Relaxed structures: Ti3VC2

One point defect at a time was put into Ti3VC2: V-on-Ti antisite (6-fold site); N interstitial. The perfect cell has 48 atoms. Its lattice was held, and the atoms relaxed.

Ti3VC2 (P63/mmc), relaxed in PBEsol:
{"group": "P6_3/mmc", "cell": {"a": 2.982, "c": 18.664}, "sites": [["C", "4f", "1/3", "2/3", 0.5688], ["Ti", "2a", 0, 0, 0], ["Ti", "4f", "1/3", "2/3", 0.1303], ["V", "2b", 0, 0, 0.25]]}

Ti3VC2 (P63/mmc), relaxed in r2SCAN+rVV10:
{"group": "P6_3/mmc", "cell": {"a": 2.996, "c": 18.912}, "sites": [["C", "4f", "1/3", "2/3", 0.0684], ["Ti", "2a", 0, 0, 0], ["Ti", "4f", "1/3", "2/3", 0.6293], ["V", "2b", 0, 0, 0.25]]}

A neutral V-on-Ti antisite (6-fold site) in Ti3VC2 (P63/mmc), 48-atom cell, relaxed in r2SCAN (doubtful: the cells may differ in a second way, such as a distortion that only some of them made, so their differences needn't come from the stated change):
{"group": "P-3m1", "cell": {"a": 6.004, "c": 18.967}, "sites": [["C", "2d", "1/3", "2/3", 0.069], ["C", "2d", "1/3", "2/3", 0.4315], ["C", "6i", 0.1643, 0.3285, 0.5665], ["C", "6i", 0.1663, 0.3327, 0.9319], ["Ti", "1a", 0, 0, 0], ["Ti", "2d", "1/3", "2/3", 0.6256], ["Ti", "2d", "1/3", "2/3", 0.8724], ["Ti", "3e", 0, 0.5, 0], ["Ti", "3f", 0, 0.5, 0.5], ["Ti", "6i", 0.1658, 0.3315, 0.3716], ["Ti", "6i", 0.1661, 0.3323, 0.1291], ["V", "1b", 0, 0, 0.5], ["V", "2c", 0, 0, 0.2509], ["V", "6i", 0.0391, 0.5195, 0.749]]}

A neutral V-on-Ti antisite (6-fold site) in Ti3VC2 (P63/mmc), 48-atom cell, relaxed in PBEsol (doubtful: the cells may differ in a second way, such as a distortion that only some of them made, so their differences needn't come from the stated change):
{"group": "P-3m1", "cell": {"a": 5.963, "c": 18.664}, "sites": [["C", "2d", "1/3", "2/3", 0.0693], ["C", "2d", "1/3", "2/3", 0.4312], ["C", "6i", 0.1641, 0.3282, 0.567], ["C", "6i", 0.1663, 0.3325, 0.9313], ["Ti", "1a", 0, 0, 0], ["Ti", "2d", "1/3", "2/3", 0.6266], ["Ti", "2d", "1/3", "2/3", 0.8712], ["Ti", "3e", 0, 0.5, 0], ["Ti", "3f", 0, 0.5, 0.5], ["Ti", "6i", 0.166, 0.3321, 0.3703], ["Ti", "6i", 0.1664, 0.3329, 0.1304], ["V", "1b", 0, 0, 0.5], ["V", "2c", 0, 0, 0.2509], ["V", "6i", 0.0331, 0.5166, 0.7491]]}

A neutral V-on-Ti antisite (6-fold site) in Ti3VC2 (P63/mmc), 48-atom cell, relaxed in r2SCAN+rVV10 (doubtful: the cells may differ in a second way, such as a distortion that only some of them made, so their differences needn't come from the stated change):
{"group": "P-3m1", "cell": {"a": 5.992, "c": 18.912}, "sites": [["C", "2d", "1/3", "2/3", 0.069], ["C", "2d", "1/3", "2/3", 0.4315], ["C", "6i", 0.1642, 0.3285, 0.5666], ["C", "6i", 0.1663, 0.3327, 0.9318], ["Ti", "1a", 0, 0, 0], ["Ti", "2d", "1/3", "2/3", 0.6259], ["Ti", "2d", "1/3", "2/3", 0.872], ["Ti", "3e", 0, 0.5, 0], ["Ti", "3f", 0, 0.5, 0.5], ["Ti", "6i", 0.1658, 0.3317, 0.3712], ["Ti", "6i", 0.1662, 0.3325, 0.1295], ["V", "1b", 0, 0, 0.5], ["V", "2c", 0, 0, 0.2509], ["V", "6i", 0.0372, 0.5186, 0.749]]}

A neutral N interstitial in Ti3VC2 (P63/mmc), 48-atom cell, relaxed in r2SCAN (doubtful: the cells may differ in a second way, such as a distortion that only some of them made, so their differences needn't come from the stated change):
{"group": "P3m1", "cell": {"a": 6.004, "c": 18.967}, "sites": [["C", "1a", 0, 0, 0.0679], ["C", "1a", 0, 0, 0.4362], ["C", "1b", "1/3", "2/3", 0.5697], ["C", "1b", "1/3", "2/3", 0.931], ["C", "3d", 0.0004, 0.5002, 0.068], ["C", "3d", 0.0008, 0.5004, 0.4317], ["C", "3d", 0.334, 0.167, 0.932], ["C", "3d", 0.3345, 0.1673, 0.5686], ["N", "1a", 0, 0, 0.299], ["Ti", "1a", 0, 0, 0.628], ["Ti", "1a", 0, 0, 0.8728], ["Ti", "1b", "1/3", "2/3", 0.1291], ["Ti", "1b", "1/3", "2/3", 0.3718], ["Ti", "1c", "2/3", "1/3", 0], ["Ti", "1c", "2/3", "1/3", 0.4999], ["Ti", "3d", 0.1671, 0.3342, 0.0001], ["Ti", "3d", 0.1671, 0.3342, 0.5008], ["Ti", "3d", 0.3285, 0.1642, 0.3723], ["Ti", "3d", 0.3337, 0.1668, 0.1285], ["Ti", "3d", 0.5006, 0.0012, 0.8711], ["Ti", "3d", 0.5008, 0.0015, 0.6294], ["V", "1c", "2/3", "1/3", 0.2467], ["V", "1c", "2/3", "1/3", 0.7502], ["V", "3d", 0.1475, 0.295, 0.7503], ["V", "3d", 0.1638, 0.3276, 0.2496]]}

A neutral N interstitial in Ti3VC2 (P63/mmc), 48-atom cell, relaxed in PBEsol (doubtful: the cells may differ in a second way, such as a distortion that only some of them made, so their differences needn't come from the stated change):
{"group": "P3m1", "cell": {"a": 5.963, "c": 18.664}, "sites": [["C", "1a", 0, 0, 0.0679], ["C", "1a", 0, 0, 0.4366], ["C", "1b", "1/3", "2/3", 0.5706], ["C", "1b", "1/3", "2/3", 0.9301], ["C", "3d", 0.0001, 0.5, 0.0678], ["C", "3d", 0.0011, 0.5006, 0.432], ["C", "3d", 0.3341, 0.167, 0.9309], ["C", "3d", 0.3347, 0.1673, 0.5697], ["N", "1a", 0, 0, 0.2994], ["Ti", "1a", 0, 0, 0.6299], ["Ti", "1a", 0, 0, 0.8709], ["Ti", "1b", "1/3", "2/3", 0.1292], ["Ti", "1b", "1/3", "2/3", 0.3712], ["Ti", "1c", "2/3", "1/3", 0.5006], ["Ti", "1c", "2/3", "1/3", 0.9992], ["Ti", "3d", 0.167, 0.334, 0.9994], ["Ti", "3d", 0.1672, 0.3344, 0.5014], ["Ti", "3d", 0.3283, 0.1641, 0.3719], ["Ti", "3d", 0.334, 0.167, 0.1292], ["Ti", "3d", 0.5002, 0.0004, 0.8691], ["Ti", "3d", 0.5004, 0.0009, 0.6313], ["V", "1c", "2/3", "1/3", 0.2468], ["V", "1c", "2/3", "1/3", 0.7503], ["V", "3d", 0.152, 0.304, 0.7505], ["V", "3d", 0.1639, 0.3278, 0.2491]]}

A neutral N interstitial in Ti3VC2 (P63/mmc), 48-atom cell, relaxed in r2SCAN+rVV10 (doubtful: the cells may differ in a second way, such as a distortion that only some of them made, so their differences needn't come from the stated change):
{"group": "P3m1", "cell": {"a": 5.992, "c": 18.912}, "sites": [["C", "1a", 0, 0, 0.0679], ["C", "1a", 0, 0, 0.4362], ["C", "1b", "1/3", "2/3", 0.5698], ["C", "1b", "1/3", "2/3", 0.9309], ["C", "3d", 0.0004, 0.5002, 0.068], ["C", "3d", 0.0009, 0.5004, 0.4318], ["C", "3d", 0.334, 0.167, 0.9318], ["C", "3d", 0.3345, 0.1673, 0.5688], ["N", "1a", 0, 0, 0.299], ["Ti", "1a", 0, 0, 0.6285], ["Ti", "1a", 0, 0, 0.8724], ["Ti", "1b", "1/3", "2/3", 0.1293], ["Ti", "1b", "1/3", "2/3", 0.3716], ["Ti", "1c", "2/3", "1/3", 0.5], ["Ti", "1c", "2/3", "1/3", 0.9999], ["Ti", "3d", 0.1671, 0.3342, 0], ["Ti", "3d", 0.1671, 0.3342, 0.5009], ["Ti", "3d", 0.3287, 0.1644, 0.3721], ["Ti", "3d", 0.3337, 0.1669, 0.1288], ["Ti", "3d", 0.5005, 0.0009, 0.8706], ["Ti", "3d", 0.5007, 0.0013, 0.6299], ["V", "1c", "2/3", "1/3", 0.2468], ["V", "1c", "2/3", "1/3", 0.7502], ["V", "3d", 0.1485, 0.2971, 0.7503], ["V", "3d", 0.164, 0.3279, 0.2495]]}
